Tetragonal FePd5 from first principles

FePd5 was built from FeNi5 (P4/mmm; itself made from Ni by substitution) by replacing Ni by Pd.

Structure relaxed by PBEsol in our DFT code. Also run on that structure: the hybrid HSE06 (our DFT code). Relaxed separately: the machine-learned potential SevenNet-l3i5 and r2SCAN (our DFT code).

Computing times, on virtual CPUs of a shared AMD EPYC server
Method | k-points | One run
PBEsol (our DFT code) | 15×15×4 | 69 s on 1 CPU
r2SCAN (our DFT code) | 15×15×4 | 59 s on 1 CPU
rMS-RPBEl (VASP) | 15×15×4 | not given
HSE06 (our DFT code) | 12×12×3 | 53 s on 8 CPUs
RPA@PBEsol (VASP) | n/a | not given
SevenNet-l3i5 | n/a | under 1 s on 1 CPU
PBEsol+DMFT (w2dynamics) | 18×18×4 | not given
One run is the wall time to compute the 6-atom cell from scratch, at fixed geometry with those k-points, plus any analysis of its bands, orbitals and charges, which differs between methods. The RPA's time for a cell covers about twenty starts of its program, on the primitive cell and several k-meshes, which count as one run. DMFT's k-points and times are for primitive cells, which can have fewer atoms, and one run covers its bands and all the iterations of its loop.

HSE06 tends to make a metal's bands too wide and its moments too large, so a GGA is often nearer to measurement. The density of states is a broadened average over interpolated bands, and can be 20% or more from the value at the Fermi level itself. Bulk FePd5 was computed with parallel spins. At its relaxed geometry under PBEsol, the lower of two antiparallel starts ends within 15 meV per magnetic atom, so the true order is left open. The k-mesh alone can make changes of about 3% in the density of states, so its trend here is hardly resolved.

data_FePd5
_symmetry_space_group_name_H-M 'P4/mmm'
_symmetry_Int_Tables_number 123
_cell_length_a 2.709
_cell_length_b 2.709
_cell_length_c 11.553
_cell_angle_alpha 90
_cell_angle_beta 90
_cell_angle_gamma 90
loop_
_atom_site_label
_atom_site_fract_x
_atom_site_fract_y
_atom_site_fract_z
Fe1 0 0 0
Pd1 0.5 0.5 0.153
Pd2 0 0 0.3281
Pd3 0.5 0.5 0.5

Property | PBEsol | HSE06 | SevenNet-l3i5 | r2SCAN
Formation energy (eV/atom) | −0.046 | n/a | −0.039 | −0.097
Spin moment per atom (μB) | 0.70 | 0.84 | n/a | 0.79
Volume per atom (Å³) | 14.13 | n/a | 15.04 | 14.54
Bulk modulus (GPa) | n/a | n/a | 166 | n/a
Density of states at E_F (states/eV per atom) | 1.31 | 0.54 | n/a | 1.01
Highest phonon at Γ (cm⁻¹) | 264 | n/a | 444 | n/a

It has no band gap in PBEsol, and the states at the Fermi level are mainly Pd d. It has none in HSE06 either. Dynamical mean-field theory (PBEsol+DMFT in w2dynamics; U = 6.6 eV and J = 0.82 eV on Fe d; U = 5.1 eV and J = 0.7 eV on Pd d) describes the paramagnet at 600 K. Such results depend on U and J. The paramagnet is a bad metal, in which d electrons of Fe scatter too strongly to form quasiparticles, so it has no mass enhancement. It has unscreened d moments of up to 2.9 μB.

At 0 K, PBEsol finds no imaginary vibration at the zone centre. The RPA's numerical error is about 5 meV per atom in a crystal with a clear gap and 15 in one without (40 in a magnetic metal), or at times three times that, so it doesn't resolve smaller differences. Its formation energies count from magnetic elements whose own energies can be 0.1 to 0.2 eV per atom off. In RPA@PBEsol (VASP), at the PBEsol geometry and so with some strain energy, this crystal's formation energy from the elements is −0.120 eV/atom.